Relaxed structures: PbSnTe2

One point defect at a time was put into PbSnTe2: Pb-on-Te antisite (next to 4 Pb and 2 Sn); Sn-on-Pb antisite. The perfect cell has 32 atoms. Its lattice was held, and the atoms relaxed.

PbSnTe2 (Pmma), relaxed in r2SCAN (VASP):
{"group": "Pmma", "cell": {"a": 7.893, "b": 4.482, "c": 7.739}, "sites": [["Pb", "2a", 0, 0, 0], ["Sn", "2d", 0, 0.5, 0.5], ["Te", "2e", 0.25, 0, 0.3415], ["Te", "2f", 0.25, 0.5, 0.8259]]}

A neutral Pb-on-Te antisite (next to 4 Pb and 2 Sn) in PbSnTe2 (Pmma), 32-atom cell, relaxed in r2SCAN (VASP):
{"group": "Fmm2", "cell": {"a": 15.787, "b": 17.928, "c": 15.479}, "sites": [["Pb", "4a", 0, 0, 0.5856], ["Pb", "16e", 0.1225, 0.1231, 0.5024], ["Pb", "16e", 0.1259, 0.125, 0.9989], ["Sn", "8d", 0.1218, 0, 0.7442], ["Sn", "8d", 0.1266, 0, 0.2498], ["Sn", "16e", 0.1251, 0.248, 0.2516], ["Te", "4a", 0, 0, 0.087], ["Te", "8b", 0.25, 0.25, 0.4119], ["Te", "8c", 0, 0.124, 0.3289], ["Te", "8c", 0, 0.1251, 0.8308], ["Te", "8c", 0, 0.2485, 0.0869], ["Te", "8d", 0.2498, 0, 0.911], ["Te", "16e", 0.2496, 0.1246, 0.6721]]}

A neutral Pb-on-Te antisite (next to 4 Pb and 2 Sn) in PbSnTe2 (Pmma), 32-atom cell, relaxed in PBEsol (VASP):
{"group": "Fmm2", "cell": {"a": 15.621, "b": 17.657, "c": 15.197}, "sites": [["Pb", "4a", 0, 0, 0.5856], ["Pb", "16e", 0.123, 0.1233, 0.5013], ["Pb", "16e", 0.1259, 0.1251, 0.9997], ["Sn", "8d", 0.1216, 0, 0.7461], ["Sn", "8d", 0.1263, 0, 0.2496], ["Sn", "16e", 0.1251, 0.2484, 0.251], ["Te", "4a", 0, 0, 0.0872], ["Te", "8b", 0.25, 0.25, 0.4127], ["Te", "8c", 0, 0.1241, 0.3283], ["Te", "8c", 0, 0.1251, 0.8308], ["Te", "8c", 0, 0.2487, 0.0869], ["Te", "8d", 0.2495, 0, 0.911], ["Te", "16e", 0.2495, 0.125, 0.672]]}

A neutral Sn-on-Pb antisite in PbSnTe2 (Pmma), 32-atom cell, relaxed in r2SCAN (VASP):
{"group": "C2/m", "cell": {"a": 15.479, "b": 17.928, "c": 11.055, "beta": 134.44}, "sites": [["Pb", "2d", 0, 0.5, 0.5], ["Pb", "4e", 0.25, 0.25, 0], ["Pb", "4h", 0, 0.2494, 0.5], ["Pb", "4i", 0.2496, 0.5, 0.9994], ["Sn", "2c", 0, 0, 0.5], ["Sn", "4g", 0, 0.1251, 0], ["Sn", "4g", 0, 0.3754, 0], ["Sn", "8j", 0.2495, 0.1247, 0.5004], ["Te", "4i", 0.2042, 0, 0.2497], ["Te", "4i", 0.2094, 0.5, 0.2551], ["Te", "8j", 0.0375, 0.3748, 0.7496], ["Te", "8j", 0.038, 0.1232, 0.7479], ["Te", "8j", 0.2034, 0.2506, 0.2487]]}

A neutral Sn-on-Pb antisite in PbSnTe2 (Pmma), 32-atom cell, relaxed in PBEsol (VASP):
{"group": "C2/m", "cell": {"a": 15.197, "b": 17.657, "c": 10.897, "beta": 134.21}, "sites": [["Pb", "2d", 0, 0.5, 0.5], ["Pb", "4e", 0.25, 0.25, 0], ["Pb", "4h", 0, 0.2495, 0.5], ["Pb", "4i", 0.2495, 0.5, 0.9991], ["Sn", "2c", 0, 0, 0.5], ["Sn", "4g", 0, 0.1253, 0], ["Sn", "4g", 0, 0.3762, 0], ["Sn", "8j", 0.2495, 0.1249, 0.4997], ["Te", "4i", 0.2036, 0, 0.2497], ["Te", "4i", 0.2087, 0.5, 0.2546], ["Te", "8j", 0.0375, 0.3748, 0.7496], ["Te", "8j", 0.0381, 0.1232, 0.7479], ["Te", "8j", 0.2029, 0.2505, 0.249]]}
